Relaxed structures: SnSi2Ge3

One point defect at a time was put into SnSi2Ge3: Si vacancy (next to 1 Ge and 3 Si); Si-on-Sn antisite; Ge interstitial. The perfect cell has 24 atoms. Its lattice was held, and the atoms relaxed.

A neutral Si vacancy (next to 1 Ge and 3 Si) in SnSi2Ge3 (P3m1), 24-atom cell, relaxed in PBE (GPAW):
{"group": "P3m1", "cell": {"a": 8.206, "c": 10.108}, "sites": [["Ge", "1a", 0, 0, 0.6992], ["Ge", "1b", "1/3", "2/3", 0.1635], ["Ge", "1b", "1/3", "2/3", 0.4129], ["Ge", "3d", 0.3147, 0.1574, 0.4269], ["Ge", "3d", 0.3295, 0.1648, 0.1798], ["Ge", "3d", 0.5004, 0.0007, 0.4947], ["Si", "1c", "2/3", "1/3", 0.8076], ["Si", "3d", 0.0024, 0.5012, 0.737], ["Si", "3d", 0.1658, 0.3317, 0.7992], ["Sn", "1c", "2/3", "1/3", 0.0719], ["Sn", "3d", 0.1639, 0.3278, 0.0617]]}

A neutral Si-on-Sn antisite in SnSi2Ge3 (P3m1), 24-atom cell, relaxed in PBE (GPAW):
{"group": "P3m1", "cell": {"a": 8.206, "c": 10.108}, "sites": [["Ge", "1b", "1/3", "2/3", 0.4976], ["Ge", "1c", "2/3", "1/3", 0.1826], ["Ge", "1c", "2/3", "1/3", 0.43], ["Ge", "3d", 0.1574, 0.3149, 0.1712], ["Ge", "3d", 0.1647, 0.3294, 0.4195], ["Ge", "3d", 0.3299, 0.1649, 0.5083], ["Si", "1a", 0, 0, 0.0783], ["Si", "1a", 0, 0, 0.8355], ["Si", "1b", "1/3", "2/3", 0.7428], ["Si", "3d", 0.3303, 0.1652, 0.7513], ["Si", "3d", 0.5001, 0.0002, 0.8168], ["Sn", "3d", 0.5002, 0.0004, 0.0773]]}

A neutral Ge interstitial in SnSi2Ge3 (P3m1), 24-atom cell, relaxed in PBE (GPAW):
25
Lattice="4.1029 -7.1065 0 -8.2059 0 0 0 0 -10.1083" pbc="T T T"
Si -4.223 -4.822 -8.264
Si -0.173 -4.838 -8.317
Si -2.174 -1.304 -8.341
Si -6.318 -1.372 -8.239
Si -0.155 -0.094 -7.669
Si -4.247 -0.126 -7.648
Si 1.884 -3.717 -7.549
Si -2.16 -3.619 -7.549
Ge -0.136 -0.027 -5.259
Ge -4.225 -0.027 -5.204
Ge 1.91 -3.68 -5.136
Ge -2.186 -3.486 -5.109
Ge -2.191 -5.895 -4.532
Ge -0.053 -2.351 -4.36
Ge 1.92 -6.019 -4.274
Ge -4.309 -2.384 -4.347
Ge -2.488 -6.279 -2.133
Ge 0.483 -1.427 -2.086
Ge -4.167 -2.531 -1.863
Ge 1.624 -5.945 -1.789
Sn -0.443 -4.282 -0.903
Sn -1.908 -1.383 -0.881
Sn -4.326 -4.943 -0.788
Ge -6.397 -2.679 -0.354
Sn -4.78 -0.204 -0.409
